Computed properties of SrSc2HfO6 (R32)

The starting structure is that of LaAlO3 (R-3c), with Al replaced by Sc and La replaced by equal parts of Sr and Hf in one ordered arrangement.

How was it computed?
The DFT code relaxed the cell in PBEsol, with the DFT code's soft PAW datasets, plane waves to 420 eV, Gaussian smearing of 0.1 eV. That geometry also served for the hybrid HSE06. A copy was also relaxed with the machine-learned potential MACE-MPA-0.

Computing times, on virtual CPUs of a shared Intel Xeon (Granite Rapids) server
Method | k-points | One run
PBEsol | 7×7×7 | 27 s on 1 CPU
r2SCAN | 7×7×7 | 70 s on 1 CPU
HSE06 | 4×4×4 | 4.1 min on 1 CPU
MACE-MPA-0 | n/a | under 1 s on 1 CPU
One run is the wall time to compute the 10-atom cell from scratch, at fixed geometry with those k-points, plus any analysis of its bands, orbitals and charges, which differs between methods.

A machine-learned potential finds that this structure, once disturbed, distorts and gains at least 147 meV per atom.

Where are the atoms?
The crystal is trigonal (R32). Its primitive cell in POSCAR format:
SrSc2HfO6
1.0
2.8042 1.619 4.5617
-2.8042 1.619 4.5617
0 -3.238 4.5617
O Sc Sr Hf
6 2 1 1
Direct
0.6459 0 0.3541
0 0.3541 0.6459
0.3541 0.6459 0
0.9224 0.5 0.0776
0.0776 0.9224 0.5
0.5 0.0776 0.9224
0.7523 0.7523 0.7523
0.2477 0.2477 0.2477
0.5 0.5 0.5
0 0 0

What does the calculation predict?
Band gap (eV): PBEsol gives 2.89, HSE06 gives 4.47
Formation energy (eV/atom): PBEsol gives −3.293, MACE-MPA-0 gives −3.369
Volume per atom (Å³): PBEsol gives 12.43, MACE-MPA-0 gives 12.89
Harmonic-mean electron mass (m_e): PBEsol gives 0.509
Harmonic-mean hole mass (m_e): PBEsol gives 0.81
Highest TO phonon at Γ (cm⁻¹): PBEsol gives 726, MACE-MPA-0 gives 711

In PBEsol the gap is direct; the valence edge is mainly O p; the conduction edge is mainly Hf d and Hf s.

What is known of its stability?
At 0 K, PBEsol finds it unstable, with imaginary vibration at the zone centre (down to 215i cm⁻¹).